V2Cu (Fmmm)

The starting structure is a calculated one from the Alexandria database (agm002191690).

Structure relaxed by r2SCAN in the program VASP. Also run on that structure: the hybrid HSE06 (VASP). Relaxed separately: PBEsol (VASP) and the machine-learned potential MACE-MPA-0.

Computing times, on virtual CPUs of a shared Intel Xeon server
Method | k-points | One run
r2SCAN (VASP) | 14×14×14 | not given
PBEsol (VASP) | 14×14×14 | not given
TPSS (VASP) | 14×14×14 | not given
HSE06 (VASP) | 12×12×12 | not given
MACE-MPA-0 | n/a | under 1 s on 1 CPU
PBEsol+DMFT (w2dynamics) | 16×16×16 | 9 min on 8 CPUs
One run is the wall time to compute the 3-atom cell from scratch, at fixed geometry with those k-points, plus any analysis of its bands, orbitals and charges, which differs between methods. HSE06 (VASP) takes its exact exchange from every second k-point along each axis. DMFT's k-points and times are for primitive cells, which can have fewer atoms, and one run covers its bands and all the iterations of its loop.

The Fermi velocity is from interpolated bands, which at times puts it 10 to 20% too low. HSE06 tends to make a metal's bands too wide and its moments too large, so a GGA is often nearer to measurement. The density of states is a broadened average over interpolated bands, and can be 20% or more from the value at the Fermi level itself.

data_V2Cu
_symmetry_space_group_name_H-M 'Fmmm'
_symmetry_Int_Tables_number 69
_cell_length_a 3.17
_cell_length_b 3.841
_cell_length_c 12.472
_cell_angle_alpha 90
_cell_angle_beta 90
_cell_angle_gamma 90
loop_
_atom_site_label
_atom_site_fract_x
_atom_site_fract_y
_atom_site_fract_z
V1 0 0 0.3328
Cu1 0 0 0

At 0 K, PBEsol finds no imaginary vibration at the zone centre.

Property | r2SCAN | HSE06 | PBEsol | MACE-MPA-0
Formation energy (eV/atom) | 0.013 | n/a | 0.014 | 0.029
Volume per atom (Å³) | 12.65 | n/a | 12.38 | 12.82
Bulk modulus (GPa) | n/a | n/a | 185 | 148
Density of states at E_F (states/eV per atom) | 0.76 | 0.52 | 0.81 | n/a
Shear modulus (GPa) | n/a | n/a | 58 | 63
Debye temperature from elasticity (K) | n/a | n/a | 405 | 422
Highest phonon at Γ (cm⁻¹) | n/a | n/a | 301 | 217
Mean Fermi velocity (10⁵ m/s) | 3.6 | 5.0 | 3.3 | n/a

It has no band gap in r2SCAN, and the states at the Fermi level are mainly V d. It has none in HSE06 either. Dynamical mean-field theory (PBEsol+DMFT in w2dynamics; U = 4.9 eV and J = 0.64 eV on V d) describes the paramagnet at 600 K. Such results depend on U and J. The paramagnet is a Fermi liquid. It has a mass enhancement of 1.2 and no large unscreened d moment.